Crystal record: GdPdGa (P-62m)

This crystal was built from GdPdAl (P-62m) by replacing Al by Ga.

The geometry is from PBEsol (our DFT code, 420 eV cutoff) under symmetry constraints. Values from the hybrid HISS (our DFT code) follow a separate relaxation.

Computing times, on virtual CPUs of a shared AMD EPYC server
Method | k-points | One run
PBEsol (our DFT code) | 5×5×7 | 81 s on 1 CPU
r2SCAN (our DFT code) | 5×5×7 | 80 s on 1 CPU
MVS (VASP) | 5×5×7 | not given
HISS (our DFT code) | 5×5×7 | 2.5 min on 12 CPUs
One run is the wall time to compute the 9-atom cell from scratch, at fixed geometry with those k-points, plus any analysis of its bands, orbitals and charges, which differs between methods.

PBEsol: This metal's shear constants change too much with the k-mesh or smearing to give. PBEsol: Without U the 4f levels lie too near the Fermi level. HISS: An open 4f shell can settle in one of several states, which need not be the lowest. HISS tends to make a metal's bands too wide and its moments too large, so a GGA is often nearer to measurement. HISS is a doubly range-separated hybrid on PBE, with exact exchange only at middle range. The density of states is a broadened average over interpolated bands, and can be 20% or more from the value at the Fermi level itself. Bulk GdPdGa was computed with parallel spins. At its relaxed geometry under PBEsol, the lower of two antiparallel starts ends within 15 meV per magnetic atom, so the true order is left open.

The crystal is hexagonal (P-62m). Its primitive cell in JSON:
{"lattice_angstrom": [[7.1472, 0.0, 0.0], [-3.5736, 6.1896, 0.0], [0.0, 0.0, 3.9411]], "species": ["Ga", "Ga", "Ga", "Pd", "Pd", "Pd", "Gd", "Gd", "Gd"], "fractional": [[0.0, 0.2449, 0.5], [0.2449, 0.0, 0.5], [0.7551, 0.7551, 0.5], [0.0, 0.0, 0.0], [0.6667, 0.3333, 0.5], [0.3333, 0.6667, 0.5], [0.0, 0.5869, 0.0], [0.5869, 0.0, 0.0], [0.4131, 0.4131, 0.0]]}

At 0 K, the machine-learned potential MACE-MPA-0 finds no imaginary vibration in a supercell of 18 atoms.

Property | Method and value
Formation energy (eV/atom) | PBEsol gives −0.887
Spin moment per atom (μB) | PBEsol gives 2.37, HISS gives 2.53
Volume per atom (Å³) | PBEsol gives 19.37, HISS gives 20.10
Density of states at E_F (states/eV per atom) | PBEsol gives 0.72, HISS gives 0.43

It has no band gap in PBEsol. It has none in HISS either.